Crystal record: MgCd4Te5 (Imm2)

The starting structure is that of CdTe (F-43m), with 1/5 of the Cd replaced by Mg in one ordered arrangement.

How was it computed?
Structure relaxed by PBE in the program VASP. Also run on that structure: the hybrid HSE06@PBE (GPAW). Relaxed separately: the machine-learned potential MACE-MPA-0.

Computing times, on virtual CPUs of a shared server
Method | k-points | One run
PBE (VASP) | 6×6×6 | not given
HSE06@PBE (GPAW) | 3×3×3 | 13 min on 4 CPUs
MACE-MPA-0 | n/a | under 1 s on 1 CPU
One run is the wall time to compute the 10-atom cell from scratch, at fixed geometry with those k-points, plus any analysis of its bands, orbitals and charges, which differs between methods.

Spin-orbit coupling is left out of the properties listed below, though the crystal holds Te.

Where are the atoms?
The crystal is orthorhombic (Imm2). Its primitive cell in JSON:
{"lattice_angstrom": [[0.0, -4.6703, 0.0], [-6.5893, 0.0, 0.0], [-3.2946, 2.3351, -11.6583]], "species": ["Mg", "Cd", "Cd", "Cd", "Cd", "Te", "Te", "Te", "Te", "Te"], "fractional": [[0.5, 0.5016, 0.0], [0.0992, 0.9008, 0.1983], [0.9008, 0.0992, 0.8017], [0.3007, 0.699, 0.6013], [0.6993, 0.3003, 0.3987], [0.5983, 0.1541, 0.1965], [0.0, 0.7418, 0.0], [0.4017, 0.3506, 0.8035], [0.8001, 0.9511, 0.6002], [0.1999, 0.5514, 0.3998]]}

What is known of its stability?
At 0 K, MACE-MPA-0 finds no imaginary vibration in a supercell of 40 atoms.

What does the calculation predict?
Band gap (eV): PBE gives 0.88, HSE06@PBE gives 1.57
Formation energy (eV/atom): PBE gives −0.541, MACE-MPA-0 gives −0.570
Volume per atom (Å³): PBE gives 35.88, MACE-MPA-0 gives 36.39
Bulk modulus (GPa): MACE-MPA-0 gives 33
Harmonic-mean electron mass (m_e): PBE gives 0.081

In PBE the gap is direct; the valence edge is mainly Te p; the conduction edge is mainly Cd s and Te s.